Relaxed structures: Sb2Ge3O9

A uniaxial stress strained a sheet of Sb2Ge3O9 in its plane, at right angles to a shortest lattice vector. Positive strain is tensile. The atoms and the rest of the lattice relaxed, so that the only stress is the imposed one.

A sheet of Sb2Ge3O9, relaxed in LDA (CP2K):
14
Lattice="6.1616 -3.5572 0 -0.0003 7.1143 0 0 0 18.2185" pbc="T T F"
Sb 2.054 3.557 6.745
O 0.558 2.694 7.675
O 3.549 2.694 7.675
O 2.053 5.284 7.675
O 4.953 -2.43 9.109
O 1.58 0.483 9.109
Ge 0.399 1.753 9.109
O 5.79 1.947 9.109
Ge 4.443 3.026 9.109
Ge 1.318 5.892 9.109
O 0.558 2.694 10.543
O 3.549 2.694 10.543
O 2.053 5.284 10.543
Sb 2.054 3.557 11.474

A sheet of Sb2Ge3O9, +0.5% uniaxial strain in its plane, at right angles to a shortest lattice vector, relaxed in r2SCAN (VASP):
14
Lattice="6.3093 -3.6283 0 -0.0007 7.2559 0 0 0 18.2185" pbc="T T F"
Sb 2.105 3.626 6.708
O 0.673 2.716 7.661
O 3.613 2.849 7.663
O 2.022 5.32 7.662
O 5.127 -2.448 9.109
O 1.612 0.433 9.109
Ge 0.467 1.766 9.109
O 5.876 2.017 9.109
Ge 4.541 3.15 9.109
Ge 1.296 5.967 9.109
O 0.673 2.716 10.557
O 3.613 2.849 10.556
O 2.022 5.32 10.557
Sb 2.105 3.626 11.511

A sheet of Sb2Ge3O9, +0.5% uniaxial strain in its plane, at right angles to a shortest lattice vector, relaxed in PBEsol (Quantum ESPRESSO):
14
Lattice="6.353 -3.6535 0 0 7.3076 0 0 0 18.2185" pbc="T T F"
Sb 2.12 3.652 6.728
O 0.67 2.715 7.653
O 3.661 2.874 7.655
O 2.022 5.374 7.654
O 5.164 -2.456 9.109
O 1.631 0.43 9.109
Ge 0.476 1.761 9.109
O 5.909 2.028 9.109
Ge 4.586 3.186 9.109
Ge 1.287 6.014 9.109
O 0.67 2.715 10.565
O 3.661 2.874 10.564
O 2.022 5.374 10.565
Sb 2.12 3.652 11.49

A sheet of Sb2Ge3O9, +0.5% uniaxial strain in its plane, at right angles to a shortest lattice vector, relaxed in LDA (CP2K):
14
Lattice="6.198 -3.5654 0 0 7.1313 0 0 0 18.2185" pbc="T T F"
Sb 2.068 3.563 6.747
O 0.578 2.689 7.676
O 3.576 2.719 7.677
O 2.045 5.291 7.676
O 4.995 -2.43 9.109
O 1.583 0.473 9.109
Ge 0.411 1.75 9.109
O 5.815 1.96 9.109
Ge 4.473 3.047 9.109
Ge 1.31 5.9 9.109
O 0.578 2.689 10.543
O 3.576 2.719 10.542
O 2.045 5.291 10.542
Sb 2.068 3.563 11.471

A sheet of Sb2Ge3O9, +1% uniaxial strain in its plane, at right angles to a shortest lattice vector, relaxed in r2SCAN (VASP):
14
Lattice="6.3412 -3.6317 0 -0.0017 7.261 0 0 0 18.2185" pbc="T T F"
Sb 2.119 3.626 6.71
O 0.689 2.711 7.661
O 3.634 2.864 7.665
O 2.016 5.32 7.662
O 5.163 -2.447 9.109
O 1.614 0.425 9.109
Ge 0.475 1.763 9.109
O 5.899 2.02 9.109
Ge 4.567 3.159 9.109
Ge 1.288 5.966 9.109
O 0.689 2.711 10.557
O 3.634 2.864 10.554
O 2.016 5.32 10.556
Sb 2.119 3.626 11.508

A sheet of Sb2Ge3O9, +1% uniaxial strain in its plane, at right angles to a shortest lattice vector, relaxed in PBEsol (Quantum ESPRESSO):
14
Lattice="6.3845 -3.6588 0 0.0001 7.3183 0 0 0 18.2185" pbc="T T F"
Sb 2.133 3.655 6.732
O 0.687 2.71 7.654
O 3.683 2.893 7.657
O 2.016 5.378 7.654
O 5.2 -2.456 9.109
O 1.633 0.422 9.109
Ge 0.484 1.758 9.109
O 5.932 2.037 9.109
Ge 4.612 3.2 9.109
Ge 1.281 6.019 9.109
O 0.687 2.71 10.565
O 3.683 2.893 10.562
O 2.016 5.378 10.564
Sb 2.133 3.655 11.487

A sheet of Sb2Ge3O9, +1% uniaxial strain in its plane, at right angles to a shortest lattice vector, relaxed in LDA (CP2K):
14
Lattice="6.2288 -3.5699 0 0 7.1403 0 0 0 18.2185" pbc="T T F"
Sb 2.081 3.566 6.75
O 0.592 2.685 7.676
O 3.598 2.735 7.678
O 2.04 5.293 7.677
O 5.03 -2.429 9.109
O 1.585 0.466 9.109
Ge 0.418 1.747 9.109
O 5.837 1.968 9.109
Ge 4.499 3.06 9.109
Ge 1.304 5.903 9.109
O 0.592 2.685 10.543
O 3.598 2.735 10.54
O 2.04 5.293 10.541
Sb 2.081 3.566 11.468

A sheet of Sb2Ge3O9, +1.5% uniaxial strain in its plane, at right angles to a shortest lattice vector, relaxed in r2SCAN (VASP):
14
Lattice="6.3728 -3.6362 0 -0.0021 7.2691 0 0 0 18.2185" pbc="T T F"
Sb 2.132 3.629 6.713
O 0.705 2.706 7.661
O 3.656 2.881 7.666
O 2.01 5.322 7.663
O 5.199 -2.446 9.109
O 1.615 0.417 9.109
Ge 0.483 1.76 9.109
O 5.92 2.027 9.109
Ge 4.592 3.171 9.109
Ge 1.28 5.967 9.109
O 0.705 2.706 10.557
O 3.656 2.881 10.552
O 2.01 5.322 10.556
Sb 2.132 3.629 11.506

A sheet of Sb2Ge3O9, +1.5% uniaxial strain in its plane, at right angles to a shortest lattice vector, relaxed in PBEsol (Quantum ESPRESSO):
14
Lattice="6.4161 -3.6641 0 0.0001 7.329 0 0 0 18.2185" pbc="T T F"
Sb 2.146 3.659 6.735
O 0.703 2.705 7.654
O 3.705 2.912 7.658
O 2.009 5.381 7.655
O 5.237 -2.455 9.109
O 1.635 0.414 9.109
Ge 0.493 1.755 9.109
O 5.954 2.046 9.109
Ge 4.638 3.215 9.109
Ge 1.274 6.023 9.109
O 0.703 2.705 10.565
O 3.705 2.912 10.56
O 2.009 5.381 10.564
Sb 2.146 3.659 11.484

A sheet of Sb2Ge3O9, +1.5% uniaxial strain in its plane, at right angles to a shortest lattice vector, relaxed in LDA (CP2K):
14
Lattice="6.2597 -3.5735 0 -0.0001 7.1474 0 0 0 18.2185" pbc="T T F"
Sb 2.094 3.567 6.754
O 0.605 2.682 7.676
O 3.619 2.749 7.68
O 2.038 5.295 7.678
O 5.065 -2.428 9.109
O 1.586 0.46 9.109
Ge 0.425 1.745 9.109
O 5.861 1.974 9.109
Ge 4.524 3.071 9.109
Ge 1.299 5.905 9.109
O 0.605 2.682 10.542
O 3.619 2.749 10.538
O 2.038 5.295 10.54
Sb 2.094 3.567 11.465

A sheet of Sb2Ge3O9, +1.5% uniaxial strain in its plane, at right angles to a shortest lattice vector, other dimensions held, relaxed in r2SCAN (VASP):
14
Lattice="6.3728 -3.6267 0 -0.0021 7.2503 0 0 0 18.2185" pbc="T T F"
Sb 2.134 3.618 6.712
O 0.701 2.705 7.661
O 3.655 2.866 7.667
O 2.015 5.311 7.662
O 5.196 -2.439 9.109
O 1.614 0.42 9.109
Ge 0.479 1.759 9.109
O 5.923 2.018 9.109
Ge 4.592 3.159 9.109
Ge 1.282 5.952 9.109
O 0.701 2.705 10.558
O 3.655 2.866 10.552
O 2.015 5.311 10.556
Sb 2.134 3.618 11.507

A sheet of Sb2Ge3O9, +1.5% uniaxial strain in its plane, at right angles to a shortest lattice vector, other dimensions held, relaxed in PBEsol (Quantum ESPRESSO):
14
Lattice="6.4161 -3.6492 0 0.0002 7.2993 0 0 0 18.2185" pbc="T T F"
Sb 2.149 3.642 6.733
O 0.697 2.703 7.653
O 3.704 2.889 7.659
O 2.018 5.363 7.654
O 5.231 -2.444 9.109
O 1.634 0.42 9.109
Ge 0.486 1.755 9.109
O 5.959 2.031 9.109
Ge 4.637 3.194 9.109
Ge 1.278 5.999 9.109
O 0.697 2.703 10.566
O 3.704 2.889 10.56
O 2.018 5.363 10.564
Sb 2.149 3.642 11.486

A sheet of Sb2Ge3O9, +1.5% uniaxial strain in its plane, at right angles to a shortest lattice vector, other dimensions held, relaxed in LDA (CP2K):
14
Lattice="6.2598 -3.5604 0 -0.0002 7.1209 0 0 0 18.2185" pbc="T T F"
Sb 2.097 3.551 6.752
O 0.601 2.679 7.675
O 3.618 2.73 7.68
O 2.043 5.279 7.678
O 5.06 -2.418 9.109
O 1.585 0.464 9.109
Ge 0.419 1.745 9.109
O 5.864 1.961 9.109
Ge 4.524 3.053 9.109
Ge 1.301 5.883 9.109
O 0.601 2.679 10.544
O 3.618 2.73 10.538
O 2.043 5.279 10.541
Sb 2.097 3.551 11.467
